Computed properties of ZnAsP (I212121)

ZnAsP was derived from CdAsP (I212121) by replacing Cd by Zn.

r2SCAN: meta-GGA DFT (VASP), gave the structure
HSE06: hybrid DFT (VASP), at the r2SCAN geometry
PBEsol: plane-wave DFT (VASP), relaxed for itself
PET-OMat-S: machine-learned potential, relaxed for itself

Computing times, on virtual CPUs of a shared AMD EPYC server
Method | k-points | One run
r2SCAN (VASP) | 9×9×9 | not given
r2SCAN (GPAW) | 9×9×9 | 7.6 min on 8 CPUs
PBEsol (VASP) | 9×9×9 | not given
r2SCAN+rVV10 (VASP) | 9×9×9 | not given
mBEEF (VASP) | 9×9×9 | not given
DD-PBE0 (VASP) | 5×5×5 | not given
HSE06 (VASP) | 8×8×8 | not given
PET-OMat-S | n/a | under 1 s on 1 CPU
One run is the wall time to compute the 6-atom cell from scratch, at fixed geometry with those k-points, plus any analysis of its bands, orbitals and charges, which differs between methods. HSE06 (VASP) takes its exact exchange from every second k-point along each axis. One run of DD-PBE0 (VASP) leaves out the run for its permittivity.

The formation energy's elemental references include orthorhombic P.

The crystal is orthorhombic, I212121 (No. 24), with a = 4.296 Å, b = 7.183 Å, c = 7.750 Å. Its sites are P 4c (0, 1/4, 0.318); As 4b (1/4, 0.958, 0); Zn 4a (0.639, 0, 1/4). Zn has 2 As at 2.58 and 2 P at 2.43 Å.

Property | r2SCAN | HSE06 | PBEsol | PET-OMat-S
Band gap (eV) | 0.90 | 1.29 | 0.49 | n/a
Formation energy (eV/atom) | −0.166 | n/a | −0.094 | −0.095
Volume per atom (Å³) | 19.93 | n/a | 19.36 | 20.56
Bulk modulus (GPa) | n/a | n/a | n/a | 48
Harmonic-mean electron mass (m_e) | 0.228 | n/a | 0.209 | n/a
Harmonic-mean hole mass (m_e) | 0.24 | n/a | 0.21 | n/a

In r2SCAN the gap is indirect; the valence edge is mainly As p and Zn p; the conduction edge is mainly Zn s.

At 0 K, PET-OMat-S finds no imaginary vibration in a supercell of 48 atoms.